Relaxed structures: MgAl2O4

In MgAl2O4, one Al atom in 8 was replaced by P, Se or Te. All runs used one cell of 28 atoms, in which the atoms and the lattice relaxed.

P substituting for Al in MgAl2O4 (I41/amd), 1 in 8, relaxed in HSE06 (VASP):
28
Lattice="0 4.0799 -4.0799 0.0395 4.0979 4.0979 8.1656 0.0395 0.0395" pbc="T T T"
O 0.975 3.288 -3.175
O 7.041 2.962 -1.12
Al 5.083 3.071 -1.01
O 3.165 3.211 -0.87
O 5.004 4.988 -0.903
Al 3.081 5.145 -0.891
O 0.975 0.906 -0.793
O 1.285 5.318 -0.743
Mg 0.026 4.087 0.006
O 6.876 0.802 0.801
P 1.13 0.891 0.89
O 5.004 3.178 0.906
O 3.309 5.062 0.981
Al 5.147 5.119 1.038
Al 7.077 7.191 1.04
O 2.819 1.054 1.053
Al 3.081 3.19 1.064
O 1.285 3.338 1.237
O 7.061 5.266 1.185
O 5.206 7.009 1.164
Mg 6.14 2.046 2.045
Mg 2.108 6.132 2.051
O 3.081 2.934 2.933
O 5.206 5.245 2.928
Al 1.059 2.986 2.984
Al 7.077 5.121 3.11
O 7.336 3.171 3.17
Mg 4.172 4.085 4.084

P substituting for Al in MgAl2O4 (I41/amd), 1 in 8, relaxed in PBEsol (VASP):
28
Lattice="0 4.0862 -4.0862 0.0369 4.1043 4.1043 8.1834 0.0369 0.0369" pbc="T T T"
O 0.962 3.278 -3.176
O 7.057 2.963 -1.125
Al 5.098 3.07 -1.017
O 3.173 3.206 -0.882
O 5.016 4.994 -0.91
Al 3.088 5.147 -0.915
O 0.962 0.912 -0.809
O 1.275 5.317 -0.773
Mg 0.018 4.086 -0.001
O 6.922 0.813 0.812
P 1.093 0.928 0.927
O 5.016 3.178 0.907
O 3.304 5.06 0.973
Al 5.154 5.122 1.035
Al 7.106 7.194 1.037
O 2.849 1.084 1.082
Al 3.088 3.172 1.06
O 1.275 3.315 1.229
O 7.077 5.265 1.177
O 5.221 7.021 1.159
Mg 2.109 6.137 2.05
Mg 6.154 2.054 2.053
O 5.221 5.246 2.934
Al 1.071 3.012 3.011
O 3.072 2.953 2.951
Al 7.106 5.124 3.106
O 7.35 3.176 3.174
Mg 4.172 4.101 4.1

P substituting for Al in MgAl2O4 (I41/amd), 1 in 8, relaxed in r2SCAN (VASP):
28
Lattice="0 4.0804 -4.0804 0.0396 4.0978 4.0978 8.1615 0.0397 0.0397" pbc="T T T"
O 0.968 3.282 -3.174
O 7.038 2.96 -1.121
Al 5.081 3.069 -1.013
O 3.162 3.208 -0.874
O 5.002 4.987 -0.906
Al 3.081 5.145 -0.897
O 0.968 0.908 -0.8
O 1.282 5.318 -0.744
Mg 0.024 4.084 0.002
O 6.87 0.804 0.802
P 1.12 0.901 0.9
O 5.002 3.176 0.905
O 3.305 5.059 0.978
Al 5.144 5.117 1.035
Al 7.078 7.189 1.038
O 2.83 1.067 1.066
Al 3.081 3.185 1.064
O 1.282 3.338 1.237
O 7.059 5.263 1.181
O 5.205 7.008 1.161
Mg 6.139 2.048 2.047
Mg 2.106 6.129 2.048
O 3.076 2.942 2.94
O 5.205 5.243 2.926
Al 1.063 2.993 2.992
Al 7.078 5.119 3.107
O 7.333 3.171 3.17
Mg 4.172 4.09 4.089

Se substituting for Al in MgAl2O4 (I41/amd), 1 in 8, spin-polarized, relaxed in HSE06 (VASP):
{"group": "P2/m", "cell": {"a": 5.763, "b": 5.728, "c": 8.334, "beta": 92.02}, "sites": [["Al", "1b", 0, 0.5, 0], ["Al", "1e", 0.5, 0.5, 0], ["Al", "1g", 0.5, 0, 0.5], ["Al", "4o", 0.2625, 0.25, 0.2385], ["Mg", "2m", 0.244, 0, 0.8814], ["Mg", "2n", 0.2424, 0.5, 0.6282], ["O", "2m", 0.0619, 0, 0.2178], ["O", "2m", 0.4949, 0, 0.2693], ["O", "2n", 0.0326, 0.5, 0.2315], ["O", "2n", 0.4805, 0.5, 0.233], ["O", "4o", 0.2569, 0.2825, 0.0108], ["O", "4o", 0.2623, 0.2344, 0.4724], ["Se", "1c", 0, 0, 0.5]]}

Se substituting for Al in MgAl2O4 (I41/amd), 1 in 8, spin-polarized, relaxed in PBEsol (VASP):
{"group": "P2/m", "cell": {"a": 5.787, "b": 5.749, "c": 8.351, "beta": 92.04}, "sites": [["Al", "1b", 0, 0.5, 0], ["Al", "1e", 0.5, 0.5, 0], ["Al", "1g", 0.5, 0, 0.5], ["Al", "4o", 0.263, 0.2502, 0.2387], ["Mg", "2m", 0.2444, 0, 0.881], ["Mg", "2n", 0.2415, 0.5, 0.6285], ["O", "2m", 0.0619, 0, 0.2176], ["O", "2m", 0.4947, 0, 0.269], ["O", "2n", 0.033, 0.5, 0.2316], ["O", "2n", 0.4812, 0.5, 0.2328], ["O", "4o", 0.2568, 0.2822, 0.0106], ["O", "4o", 0.2641, 0.2361, 0.4721], ["Se", "1c", 0, 0, 0.5]]}

Se substituting for Al in MgAl2O4 (I41/amd), 1 in 8, spin-polarized, relaxed in r2SCAN (VASP):
{"group": "P2/m", "cell": {"a": 5.772, "b": 5.731, "c": 8.331, "beta": 92.11}, "sites": [["Al", "1b", 0, 0.5, 0], ["Al", "1e", 0.5, 0.5, 0], ["Al", "1g", 0.5, 0, 0.5], ["Al", "4o", 0.2632, 0.2502, 0.2383], ["Mg", "2m", 0.2441, 0, 0.8813], ["Mg", "2n", 0.2417, 0.5, 0.6284], ["O", "2m", 0.0626, 0, 0.2167], ["O", "2m", 0.4951, 0, 0.2689], ["O", "2n", 0.0331, 0.5, 0.2314], ["O", "2n", 0.4811, 0.5, 0.2327], ["O", "4o", 0.257, 0.2824, 0.0106], ["O", "4o", 0.2647, 0.2361, 0.4717], ["Se", "1c", 0, 0, 0.5]]}

Te substituting for Al in MgAl2O4 (I41/amd), 1 in 8, spin-polarized, relaxed in HSE06 (VASP):
{"group": "P2/m", "cell": {"a": 5.86, "b": 5.769, "c": 8.323, "beta": 92.79}, "sites": [["Al", "1b", 0, 0.5, 0], ["Al", "1e", 0.5, 0.5, 0], ["Al", "1g", 0.5, 0, 0.5], ["Al", "4o", 0.2693, 0.2514, 0.2354], ["Mg", "2m", 0.238, 0, 0.8814], ["Mg", "2n", 0.2464, 0.5, 0.6281], ["O", "2m", 0.0728, 0, 0.2143], ["O", "2m", 0.4999, 0, 0.7323], ["O", "2n", 0.0355, 0.5, 0.2314], ["O", "2n", 0.4826, 0.5, 0.2293], ["O", "4o", 0.257, 0.284, 0.0089], ["O", "4o", 0.2746, 0.2416, 0.467], ["Te", "1c", 0, 0, 0.5]]}

Te substituting for Al in MgAl2O4 (I41/amd), 1 in 8, spin-polarized, relaxed in PBEsol (VASP):
{"group": "P2/m", "cell": {"a": 5.883, "b": 5.787, "c": 8.341, "beta": 92.8}, "sites": [["Al", "1b", 0, 0.5, 0], ["Al", "1e", 0.5, 0.5, 0], ["Al", "1g", 0.5, 0, 0.5], ["Al", "4o", 0.2696, 0.2516, 0.2357], ["Mg", "2m", 0.2388, 0, 0.8805], ["Mg", "2n", 0.245, 0.5, 0.6287], ["O", "2m", 0.0721, 0, 0.2149], ["O", "2m", 0.4992, 0, 0.2675], ["O", "2n", 0.0361, 0.5, 0.2316], ["O", "2n", 0.4834, 0.5, 0.2291], ["O", "4o", 0.2567, 0.2835, 0.0086], ["O", "4o", 0.2764, 0.2434, 0.467], ["Te", "1c", 0, 0, 0.5]]}

Te substituting for Al in MgAl2O4 (I41/amd), 1 in 8, spin-polarized, relaxed in r2SCAN (VASP):
{"group": "P2/m", "cell": {"a": 5.87, "b": 5.77, "c": 8.321, "beta": 92.89}, "sites": [["Al", "1b", 0, 0.5, 0], ["Al", "1e", 0.5, 0.5, 0], ["Al", "1g", 0.5, 0, 0.5], ["Al", "4o", 0.27, 0.2515, 0.2352], ["Mg", "2m", 0.238, 0, 0.8809], ["Mg", "2n", 0.2457, 0.5, 0.6282], ["O", "2m", 0.0732, 0, 0.2137], ["O", "2m", 0.4999, 0, 0.7326], ["O", "2n", 0.0362, 0.5, 0.2313], ["O", "2n", 0.4832, 0.5, 0.2291], ["O", "4o", 0.257, 0.2838, 0.0086], ["O", "4o", 0.2765, 0.2428, 0.4665], ["Te", "1c", 0, 0, 0.5]]}
